Crystal record: PbGeCl2I2 (R-3m)

The starting structure is that of PbI2 (R-3m), with half of the Pb replaced by Ge and half of the I replaced by Cl in one ordered arrangement.

Structure relaxed by rev-vdW-DF2 in the program Quantum ESPRESSO. Also run on that structure: LAK (VASP) and optB88-vdW (VASP).

Computing times, on virtual CPUs of a shared server
Method | k-points | One run
rev-vdW-DF2 (Quantum ESPRESSO) | 7×7×7 | 2.5 min on 6 CPUs
optB88-vdW (VASP) | 7×7×7 | not given
LAK (VASP) | 7×7×7 | not given
One run is the wall time to compute the 6-atom cell from scratch, at fixed geometry with those k-points, plus any analysis of its bands, orbitals and charges, which differs between methods.

A machine-learned potential finds that this structure, once disturbed, distorts and gains at least 40 meV per atom. Spin-orbit coupling is left out of the properties listed below, though the crystal holds I and Pb. The formation energy's elemental references include the I2 molecule.

{"space_group": "R-3m (No. 166, hexagonal axes)", "abc_angstrom": [4.238, 4.238, 38.526], "angles": [90, 90, 120], "sites": [["Cl", "6c", 0, 0, 0.2998], ["Ge", "3a", 0, 0, 0], ["I", "6c", 0, 0, 0.1129], ["Pb", "3b", 0, 0, 0.5]]}

Ge has 6 Cl at 2.77 Å; Pb has 6 I at 3.21 Å.

Property | Method and value
Band gap (eV) | rev-vdW-DF2 gives 1.19, LAK gives 1.55, optB88-vdW gives 1.22
Formation energy (eV/atom) | rev-vdW-DF2 gives −0.874
Volume per atom (Å³) | rev-vdW-DF2 gives 33.29
Harmonic-mean electron mass (m_e) | optB88-vdW gives 0.607
Harmonic-mean hole mass (m_e) | optB88-vdW gives 1.59

In rev-vdW-DF2 the gap is indirect; the valence edge is mainly I p; the conduction edge is mainly Ge p. Local-orbital LDA in the program SIESTA disagrees on the volume per atom, giving 29.79 Å³.